Relaxed structures: Cd4ZnSeTe4

One point defect at a time was put into Cd4ZnSeTe4: Cd vacancy (site 2 of 4); Cd vacancy (site 3 of 4); Te vacancy (site 2 of 4). The perfect cell has 30 atoms. Its lattice was held, and the atoms relaxed.

Cd4ZnSeTe4 (Cm), relaxed in r2SCAN:
{"group": "Cm", "cell": {"a": 14.944, "b": 4.509, "c": 11.036, "beta": 119.28}, "sites": [["Cd", "2a", 0.0013, 0, 0.0134], ["Cd", "2a", 0.1899, 0, 0.7751], ["Cd", "2a", 0.3009, 0.5, 0.1994], ["Cd", "2a", 0.4069, 0, 0.598], ["Se", "2a", 0.0979, 0.5, 0.6357], ["Te", "2a", 0.0118, 0, 0.2763], ["Te", "2a", 0.1984, 0, 0.0378], ["Te", "2a", 0.2915, 0.5, 0.4495], ["Te", "2a", 0.3997, 0, 0.85], ["Zn", "2a", 0.1017, 0.5, 0.4147]]}

Cd4ZnSeTe4 (Cm), relaxed in r2SCAN+rVV10:
{"group": "Cm", "cell": {"a": 14.855, "b": 4.482, "c": 10.972, "beta": 119.28}, "sites": [["Cd", "2a", 0.0012, 0, 0.0141], ["Cd", "2a", 0.1898, 0, 0.7746], ["Cd", "2a", 0.3007, 0.5, 0.1992], ["Cd", "2a", 0.4072, 0, 0.5982], ["Se", "2a", 0.0981, 0.5, 0.6357], ["Te", "2a", 0.0118, 0, 0.2768], ["Te", "2a", 0.1982, 0, 0.0372], ["Te", "2a", 0.2915, 0.5, 0.4495], ["Te", "2a", 0.3998, 0, 0.8501], ["Zn", "2a", 0.1017, 0.5, 0.4146]]}

A neutral Cd vacancy (site 2 of 4) in Cd4ZnSeTe4 (Cm), 30-atom cell, relaxed in r2SCAN:
29
Lattice="7.4719 -6.7635 0.0141 7.4719 6.7635 0.0141 -5.416 0 9.6156" pbc="T T T"
Te 8.48 -4.509 1.473
Te 8.145 0.001 1.458
Te 8.145 4.508 1.458
Cd 3.434 -2.223 2.23
Cd 10.906 -0.032 2.244
Se 3.982 0.044 3.445
Se 3.982 4.465 3.445
Se 4.095 -4.509 3.511
Cd 6.79 -4.509 3.773
Cd 6.572 -0.016 3.854
Cd 6.572 4.525 3.854
Te 7.617 -2.255 5.305
Te 0.145 0.001 5.291
Te 7.609 2.255 5.273
Zn 2.815 -4.509 5.643
Zn 2.83 -0.026 5.569
Zn 2.83 4.536 5.569
Te 3.376 -2.255 7.004
Te 10.848 0.001 7.018
Te 3.327 2.255 6.979
Cd 6.142 -2.341 7.741
Cd -1.33 0.086 7.727
Cd 6.093 2.255 7.679
Te -0.711 -2.258 9.25
Te 6.761 0.003 9.265
Te -0.865 2.255 9.428
Cd 1.974 2.255 9.503
Cd 2.11 -6.666 9.575
Cd 2.11 -2.352 9.575

A neutral Cd vacancy (site 2 of 4) in Cd4ZnSeTe4 (Cm), 30-atom cell, relaxed in PBEsol:
29
Lattice="7.3995 -6.7017 0.0117 7.3995 6.7017 0.0117 -5.3664 0 9.5222" pbc="T T T"
Te 8.063 -0.001 1.441
Te 8.063 4.469 1.441
Te 8.468 -4.468 1.467
Cd 3.403 -2.202 2.198
Cd 10.803 -0.032 2.209
Se 3.928 0.072 3.379
Se 3.928 4.396 3.379
Se 4.065 -4.468 3.464
Cd 6.738 -4.468 3.72
Cd 6.499 -0.023 3.813
Cd 6.499 4.491 3.813
Te 0.136 0.002 5.243
Te 7.527 2.234 5.211
Te 7.535 -2.236 5.254
Zn 2.802 -0.028 5.51
Zn 2.802 4.496 5.51
Zn 2.787 -4.468 5.587
Te 3.344 -2.233 6.938
Te 3.278 2.234 6.915
Te 10.744 -0.001 6.95
Cd 6.024 2.234 7.595
Cd 6.083 -2.329 7.675
Cd -1.316 0.095 7.663
Te -0.698 -2.24 9.156
Te 6.701 0.006 9.167
Te -0.895 2.234 9.382
Cd 1.93 2.234 9.416
Cd 2.096 -6.589 9.49
Cd 2.096 -2.347 9.49

A neutral Cd vacancy (site 2 of 4) in Cd4ZnSeTe4 (Cm), 30-atom cell, relaxed in r2SCAN+rVV10:
29
Lattice="7.4275 -6.723 0.0137 7.4275 6.723 0.0137 -5.3843 0 9.56" pbc="T T T"
Te 8.095 -0.004 1.45
Te 8.095 4.486 1.45
Te 8.494 -4.482 1.475
Cd 3.416 -2.2 2.22
Cd 10.843 -0.041 2.233
Se 3.938 0.086 3.398
Se 3.938 4.396 3.398
Se 4.08 -4.482 3.481
Cd 6.761 -4.482 3.738
Cd 6.515 -0.013 3.827
Cd 6.515 4.495 3.827
Te 7.567 2.241 5.239
Te 7.561 -2.24 5.277
Te 0.134 -0.001 5.264
Zn 2.808 -0.022 5.526
Zn 2.808 4.504 5.526
Zn 2.805 -4.482 5.607
Te 3.294 2.241 6.939
Te 3.362 -2.236 6.955
Te 10.79 -0.005 6.969
Cd 6.049 2.241 7.63
Cd 6.109 -2.339 7.714
Cd -1.319 0.098 7.701
Te -0.698 -2.247 9.201
Te 6.729 0.007 9.215
Te -0.888 2.241 9.43
Cd 2.11 -6.608 9.518
Cd 2.11 -2.356 9.518
Cd 1.954 2.241 9.454

A neutral Cd vacancy (site 3 of 4) in Cd4ZnSeTe4 (Cm), 30-atom cell, spin-polarized, relaxed in r2SCAN:
29
Lattice="7.4719 -6.7635 0.0141 7.4719 6.7635 0.0141 -5.416 0 9.6156" pbc="T T T"
Te 8.151 -4.508 1.472
Te 8.151 -0.001 1.472
Te 8.16 4.509 1.457
Cd 10.957 0.016 2.078
Cd 3.485 2.239 2.064
Cd 3.444 -2.255 2.175
Se 4.066 -4.522 3.507
Se 4.066 0.013 3.507
Se 3.996 4.509 3.5
Cd 6.653 4.509 3.878
Cd 6.731 -4.426 3.951
Cd 6.731 -0.083 3.951
Te 0.147 -0.007 5.318
Te 7.619 2.261 5.332
Te 7.518 -2.255 5.546
Zn 2.7 4.509 5.627
Zn 2.821 -4.478 5.666
Zn 2.821 -0.031 5.666
Te 3.529 -2.255 6.97
Te 10.846 0.001 7.012
Te 3.374 2.254 6.998
Cd -1.338 0.093 7.76
Cd 6.134 2.162 7.774
Te 6.677 -0.248 9.12
Te -0.795 2.502 9.106
Te -0.675 -2.255 9.239
Cd 2.176 -2.255 9.441
Cd 9.445 0.008 9.514
Cd 1.973 2.246 9.5

A neutral Cd vacancy (site 3 of 4) in Cd4ZnSeTe4 (Cm), 30-atom cell, spin-polarized, relaxed in PBEsol:
29
Lattice="7.3995 -6.7017 0.0117 7.3995 6.7017 0.0117 -5.3664 0 9.5222" pbc="T T T"
Te 8.072 4.468 1.441
Te 8.06 -4.463 1.455
Te 8.06 -0.005 1.455
Cd 10.849 0.019 2.03
Cd 3.449 2.215 2.018
Cd 3.416 -2.234 2.141
Se 4.031 -4.482 3.465
Se 4.031 0.014 3.465
Se 3.942 4.468 3.455
Cd 6.576 4.468 3.84
Cd 6.672 -4.369 3.923
Cd 6.672 -0.099 3.923
Te 0.146 -0.006 5.268
Te 7.546 2.24 5.279
Zn 2.801 -4.417 5.623
Te 7.416 -2.234 5.564
Zn 2.801 -0.051 5.623
Zn 2.661 4.468 5.577
Te 3.576 -2.234 6.918
Te 10.737 0.004 6.948
Te 3.338 2.229 6.937
Cd -1.319 0.105 7.689
Cd 6.08 2.129 7.701
Te 6.593 -0.298 8.99
Te -0.807 2.532 8.979
Te -0.665 -2.234 9.137
Cd 2.161 -2.234 9.322
Cd 9.334 0.011 9.42
Cd 1.935 2.223 9.408

A neutral Cd vacancy (site 3 of 4) in Cd4ZnSeTe4 (Cm), 30-atom cell, spin-polarized, relaxed in r2SCAN+rVV10:
29
Lattice="7.4275 -6.723 0.0137 7.4275 6.723 0.0137 -5.3843 0 9.56" pbc="T T T"
Te 8.111 4.482 1.448
Te 8.094 -4.48 1.464
Te 8.094 -0.002 1.464
Cd 3.463 2.226 2.041
Cd 10.891 0.015 2.055
Cd 3.429 -2.241 2.164
Se 4.045 -4.501 3.482
Se 4.045 0.019 3.482
Se 3.956 4.482 3.479
Cd 6.692 -4.391 3.938
Cd 6.692 -0.091 3.938
Cd 6.6 4.482 3.852
Te 0.152 -0.01 5.29
Te 7.58 2.251 5.303
Zn 2.812 -4.441 5.639
Te 7.454 -2.241 5.56
Zn 2.812 -0.041 5.639
Zn 2.673 4.482 5.602
Te 3.567 -2.241 6.93
Te 10.782 0.002 6.972
Te 3.355 2.239 6.958
Cd -1.326 0.098 7.719
Cd 6.101 2.143 7.733
Te 6.62 -0.284 9.044
Te -0.807 2.525 9.03
Te -0.663 -2.241 9.185
Cd 2.18 -2.241 9.365
Cd 1.948 2.232 9.442
Cd 9.376 0.009 9.455

A neutral Te vacancy (site 2 of 4) in Cd4ZnSeTe4 (Cm), 30-atom cell, relaxed in r2SCAN:
29
Lattice="7.4719 -6.7635 0.0141 7.4719 6.7635 0.0141 -5.416 0 9.6156" pbc="T T T"
Cd 7.838 -6.052 0.16
Cd 7.838 -2.966 0.16
Te 8.155 -0.199 1.339
Te 8.155 4.708 1.339
Cd 2.862 2.255 1.832
Cd 3.401 -2.214 2.103
Cd 10.873 -0.041 2.117
Se 3.901 0.112 3.402
Se 3.901 4.397 3.402
Se 3.973 -4.509 3.476
Cd 6.6 0.087 3.707
Cd 6.6 4.422 3.707
Cd 6.409 -4.509 4.426
Te 0.122 -0.101 5.241
Te 7.594 -2.153 5.255
Te 7.591 2.255 5.266
Zn 2.807 -0.016 5.625
Zn 2.807 4.525 5.625
Zn 2.802 -4.509 5.663
Te 3.413 -2.271 7.047
Te 3.362 2.255 6.984
Te 10.885 0.017 7.061
Cd -1.273 -0.104 7.741
Cd 6.115 2.255 7.734
Cd 6.199 -2.151 7.755
Te -0.72 2.255 9.236
Te -0.465 -2.344 9.32
Te 7.007 0.089 9.334
Cd 2.125 2.255 9.557

A neutral Te vacancy (site 2 of 4) in Cd4ZnSeTe4 (Cm), 30-atom cell, relaxed in PBEsol:
29
Lattice="7.3995 -6.7017 0.0117 7.3995 6.7017 0.0117 -5.3664 0 9.5222" pbc="T T T"
Cd 7.771 -6.003 0.16
Cd 7.771 -2.932 0.16
Te 8.073 -0.202 1.322
Te 8.073 4.669 1.322
Cd 2.767 2.234 1.778
Cd 3.372 -2.192 2.08
Cd 10.772 -0.042 2.092
Se 3.937 -4.468 3.436
Se 3.852 0.125 3.351
Se 3.852 4.343 3.351
Cd 6.524 0.092 3.664
Cd 6.524 4.376 3.664
Cd 6.359 -4.468 4.379
Te 7.517 -2.119 5.202
Te 0.117 -0.115 5.191
Te 7.516 2.234 5.214
Zn 2.781 -4.468 5.613
Zn 2.778 -0.019 5.57
Zn 2.778 4.487 5.57
Te 3.329 2.234 6.918
Te 3.384 -2.25 6.991
Te 10.783 0.016 7.003
Cd 6.147 -2.137 7.681
Cd -1.252 -0.097 7.669
Cd 6.056 2.234 7.658
Te -0.447 -2.324 9.231
Te 6.952 0.09 9.243
Te -0.716 2.234 9.156
Cd 2.1 2.234 9.463

A neutral Te vacancy (site 2 of 4) in Cd4ZnSeTe4 (Cm), 30-atom cell, relaxed in r2SCAN+rVV10:
29
Lattice="7.4275 -6.723 0.0137 7.4275 6.723 0.0137 -5.3843 0 9.56" pbc="T T T"
Cd 7.8 -6.026 0.176
Cd 7.8 -2.938 0.176
Te 8.113 -0.196 1.329
Te 8.113 4.678 1.329
Cd 2.733 2.241 1.795
Cd 3.391 -2.196 2.101
Cd 10.819 -0.045 2.114
Se 3.862 0.135 3.367
Se 3.862 4.347 3.367
Se 3.957 -4.482 3.455
Cd 6.541 0.101 3.673
Cd 6.541 4.381 3.673
Cd 6.396 -4.482 4.376
Te 7.55 -2.126 5.214
Te 0.123 -0.115 5.2
Te 7.553 2.241 5.237
Zn 2.797 -4.482 5.639
Zn 2.792 -0.023 5.59
Zn 2.792 4.505 5.59
Te 3.34 2.241 6.937
Te 3.401 -2.256 7.019
Te 10.828 0.015 7.033
Cd 6.181 -2.148 7.713
Cd -1.247 -0.093 7.7
Cd 6.077 2.241 7.69
Te -0.724 2.241 9.214
Te -0.446 -2.331 9.273
Te 6.981 0.09 9.287
Cd 2.109 2.241 9.494
